Relaxed structures: IrO2

Films of IrO2 with (100) faces were cut to different thicknesses. Each has the bulk's composition, and bare surfaces. The in-plane lattice was held at the bulk's, and all atoms relaxed.

The (100) surface of IrO2 (P42/mnm), 11.4 Å film, relaxed in PBE:
15
Lattice="4.5268 0 0 0 3.1821 0 0 0 23.8192" pbc="T T F"
O 2.905 0 6.407
Ir 2.274 1.591 7.35
O 1.3 0 8.159
O 3.572 1.591 8.853
Ir 0.005 0 9.629
O 0.91 1.591 10.473
O 3.163 0 11.074
Ir 2.263 1.591 11.91
O 1.364 0 12.745
O 3.617 1.591 13.347
Ir 4.522 0 14.19
O 0.955 1.591 14.966
O 3.226 0 15.66
Ir 2.253 1.591 16.469
O 1.621 0 17.412
